Relaxed structures: MgHgSe2

The amount of Au in MgHgSe2 was varied, by putting it in place of one Hg atom (site 2 of 2) in cells of 32 and 16 atoms. In each cell the atoms and the lattice relaxed.

MgHgSe2 (P1), relaxed in HSE06:
8
Lattice="4.064 0.0054 -0.0073 0.4488 6.6913 -0.0073 1.8419 0.0612 7.941" pbc="T T T"
Se 2.447 5.032 0.504
Se 4.184 1.638 2.075
Mg 2.143 3.226 2.294
Hg 4.559 0.157 4.149
Se 2.217 4.608 4.492
Hg 4.549 3.705 6.245
Se 3.965 1.203 6.482
Mg 1.844 0.069 7.93

MgHgSe2 (P1), relaxed in PBEsol:
8
Lattice="4.0173 -0.0392 0.0193 0.37 6.624 0.001 1.8724 0.0468 7.8918" pbc="T T T"
Se 2.347 4.964 0.537
Se 4.089 1.554 2.077
Mg 2.086 3.16 2.333
Hg 4.456 0.061 4.13
Se 2.282 4.607 4.482
Hg 4.541 3.645 6.238
Se 3.946 1.157 6.451
Mg 1.871 0.05 7.845

Au substituting for Hg (site 2 of 2) in MgHgSe2 (P1), 12.5% Au, spin-polarized, relaxed in HSE06:
32
Lattice="-6.4258 -0.059 7.938 7.6672 -6.5858 -0.0607 2.3005 6.7362 7.79" pbc="T T T"
Se 2.008 -1.684 0.439
Se 7.835 -4.926 2.002
Mg 5.734 -3.424 2.313
Hg 0.588 0.169 4.111
Se 1.638 -2.157 4.494
Se 5.766 -2.061 4.533
Se 4.048 1.06 5.981
Hg -0.178 -2.978 6.2
Hg 3.883 -2.906 6.164
Hg 0.475 3.667 6.189
Se 3.371 -5.434 6.44
Se -0.151 1.168 6.432
Mg 5.9 0.093 7.674
Mg -6.413 -0.061 7.934
Mg -2.363 0.037 7.92
Mg 1.617 -0.046 7.948
Se 3.75 -1.483 8.362
Se 0.225 5.08 8.375
Se -0.408 -1.654 8.468
Se 6.014 1.719 9.802
Se 1.926 1.708 9.867
Se -2.188 1.72 9.96
Mg 3.968 3.283 10.046
Mg 3.4 -3.341 10.121
Mg -0.135 3.257 10.13
Au -1.57 0.007 11.618
Hg 6.314 0.268 11.913
Hg 2.212 0.241 11.964
Se 3.439 -2.018 12.328
Se -0.133 4.597 12.337
Hg -1.869 3.51 14.021
Se 1.608 1.243 14.294

Au substituting for Hg (site 2 of 2) in MgHgSe2 (P1), 12.5% Au, spin-polarized, relaxed in PBEsol:
32
Lattice="-6.2922 -0.007 7.7824 7.6375 -6.6036 0.0015 2.2651 6.6504 7.6905" pbc="T T T"
Se 2.004 -1.68 0.475
Se 7.765 -4.965 1.996
Mg 5.696 -3.451 2.349
Hg 0.569 0.115 3.99
Se 1.757 -2.108 4.5
Se 5.85 -2.057 4.54
Se 3.949 0.953 5.917
Hg 0.531 3.642 6.13
Hg -0.092 -2.928 6.176
Hg 3.978 -2.942 6.156
Se -0.157 1.171 6.3
Se 3.413 -5.439 6.369
Mg 5.855 0.007 7.572
Mg 1.753 -0.032 7.651
Mg -2.267 0.038 7.753
Se 3.79 -1.52 8.33
Se 0.222 5.053 8.297
Se -0.285 -1.579 8.41
Se 5.962 1.617 9.696
Se 1.936 1.655 9.657
Se -2.15 1.689 9.805
Mg -0.097 3.192 10.015
Mg 3.953 3.203 9.983
Mg 3.45 -3.362 10.091
Au -1.449 -0.015 11.42
Hg 6.263 0.113 11.754
Hg 2.155 0.206 11.754
Se 3.599 -1.927 12.219
Se -0.04 4.547 12.213
Hg -1.804 3.426 13.859
Se 1.635 1.214 14.096
Mg 3.614 0.021 15.404

Au substituting for Hg (site 2 of 2) in MgHgSe2 (P1), 12.5% Au, spin-polarized, relaxed in r2SCAN:
32
Lattice="-6.3155 -0.0138 7.8654 7.6763 -6.6531 0.0158 2.2757 6.6826 7.7685" pbc="T T T"
Se 1.992 -1.687 0.491
Se 7.789 -4.991 2.058
Mg 5.723 -3.456 2.375
Hg 0.573 0.097 4.027
Se 1.761 -2.137 4.515
Se 5.846 -2.064 4.57
Se 3.996 0.987 6.027
Hg -0.017 -3.008 6.242
Hg 4.038 -3.005 6.232
Hg 0.553 3.624 6.192
Se 3.443 -5.503 6.445
Se -0.14 1.145 6.376
Mg 5.891 0.007 7.702
Mg 1.724 -0.046 7.818
Mg -2.281 0.04 7.859
Se 3.79 -1.552 8.405
Se 0.208 5.053 8.366
Se -0.31 -1.635 8.473
Se 5.989 1.639 9.817
Se 1.935 1.667 9.799
Se -2.16 1.7 9.922
Mg -0.105 3.221 10.116
Mg 3.966 3.219 10.071
Mg 3.472 -3.397 10.167
Au -1.497 -0.006 11.576
Hg 6.327 0.107 11.869
Hg 2.227 0.169 11.876
Se 3.594 -2.01 12.326
Se -0.023 4.579 12.309
Hg -1.749 3.465 14.006
Se 1.668 1.174 14.241
Mg 3.628 0.019 15.623

Au substituting for Hg (site 2 of 2) in MgHgSe2 (P1), 25% Au, spin-polarized, relaxed in HSE06:
16
Lattice="-3.5445 6.5745 -0.003 -4.7359 -6.7524 0.1817 -2.4154 -0.0766 7.8366" pbc="T T T"
Mg -4.354 -0.168 0.3
Se -6.341 -1.882 0.636
Se -2.177 -1.535 0.715
Se -4.537 -5.109 2.149
Se -4.017 1.658 2.153
Mg -6.118 3.149 2.437
Mg -6.642 -3.641 2.47
Au -3.419 -0.077 3.794
Hg -7.769 0.02 4.253
Se -6.655 -2.287 4.656
Se -6.107 4.383 4.713
Se -4.255 0.884 6.083
Hg -8.405 -3.377 6.271
Hg -4.437 -3.046 6.358
Se -8.475 0.987 6.579
Mg -2.393 -0.083 7.703

Au substituting for Hg (site 2 of 2) in MgHgSe2 (P1), 25% Au, spin-polarized, relaxed in PBEsol:
16
Lattice="-3.6137 6.5896 -0.1728 -4.6206 -6.6594 0.3584 -2.4116 -0.2545 7.354" pbc="T T T"
Se -6.222 -1.601 0.846
Se -2.145 -1.436 1.028
Se -3.854 1.66 1.762
Se -4.409 -5.005 2.071
Mg -5.941 3.031 2.315
Mg -6.444 -3.502 2.546
Au -3.299 -0.201 3.3
Hg -7.832 -0.06 3.821
Se -6.085 4.477 4.495
Se -6.716 -2.216 4.757
Se -4.457 0.671 5.511
Hg -3.863 3.074 5.94
Hg -4.379 -3.2 6.088
Se -8.649 0.938 6.125
Mg -2.503 -0.389 7.076
Mg -6.582 -0.391 7.173

Au substituting for Hg (site 2 of 2) in MgHgSe2 (P1), 25% Au, spin-polarized, relaxed in r2SCAN:
16
Lattice="-3.5811 6.6083 -0.0615 -4.619 -6.6995 0.1572 -2.3141 -0.0787 7.7654" pbc="T T T"
Mg -4.256 -0.088 0.141
Se -6.253 -1.781 0.609
Se -2.141 -1.515 0.741
Se -4.467 -5.053 2.096
Se -4.009 1.681 2.071
Mg -6.539 -3.556 2.427
Mg -6.078 3.193 2.388
Au -3.369 -0.055 3.706
Hg -7.703 0.022 4.071
Se -6.475 -2.197 4.601
Se -5.975 4.507 4.614
Se -4.227 0.884 6.016
Hg -8.187 -3.352 6.232
Hg -4.218 -3.056 6.319
Se -8.377 1.041 6.424
Mg -2.315 -0.1 7.62
